Computed properties of PdCdCu3 (C2/c)

This crystal was built from PdAuCu3 (C2/c) by replacing Au by Cd.

Structure relaxed by r2SCAN in our DFT code. Also run on that structure: the hybrid HSE12 (our DFT code). Relaxed separately: PBEsol (our DFT code) and the machine-learned potential MACE-MPA-0.

Computing times, on virtual CPUs of a shared AMD EPYC server
Method | k-points | One run
r2SCAN (our DFT code) | 8×8×8 | 2.1 min on 2 CPUs
r2SCAN (VASP) | 8×8×8 | not given
PBEsol (our DFT code) | 8×8×8 | 2.3 min on 1 CPU
r2SCAN+rVV10 (our DFT code) | 8×8×8 | 77 s on 2 CPUs
HSE06 (our DFT code) | 8×8×8 | 2.3 min on 16 CPUs
HSE12 (our DFT code) | 8×8×8 | 2.4 min on 16 CPUs
MACE-MPA-0 | n/a | under 1 s on 1 CPU
One run is the wall time to compute the 10-atom cell from scratch, at fixed geometry with those k-points, plus any analysis of its bands, orbitals and charges, which differs between methods.

HSE12 tends to make a metal's bands too wide and its moments too large, so a GGA is often nearer to measurement. HSE12 is a refit of the screened hybrid HSE06, with more exact exchange. The density of states is a broadened average over interpolated bands, and can be 20% or more from the value at the Fermi level itself.

data_PdCdCu3
_symmetry_space_group_name_H-M 'C2/c'
_symmetry_Int_Tables_number 15
_cell_length_a 4.514
_cell_length_b 13.972
_cell_length_c 4.523
_cell_angle_alpha 90
_cell_angle_beta 105.17
_cell_angle_gamma 90
loop_
_atom_site_label
_atom_site_fract_x
_atom_site_fract_y
_atom_site_fract_z
Cu1 0 0.4555 0.25
Cu2 0 0.2501 0.25
Cu3 0 0.0417 0.25
Pd1 0 0.147 0.75
Cd1 0 0.6487 0.25

At 0 K, PBEsol finds no imaginary vibration at the zone centre.

Formation energy (eV/atom): r2SCAN gives −0.073, PBEsol gives −0.068, MACE-MPA-0 gives −0.075
Volume per atom (Å³): r2SCAN gives 13.76, PBEsol gives 13.51, MACE-MPA-0 gives 14.35
Bulk modulus (GPa): MACE-MPA-0 gives 120
Density of states at E_F (states/eV per atom): r2SCAN gives 0.29, PBEsol gives 0.31, HSE12 gives 0.21
Highest phonon at Γ (cm⁻¹): PBEsol gives 238, MACE-MPA-0 gives 214

It has no band gap in r2SCAN. It has none in HSE06 or HSE12 either.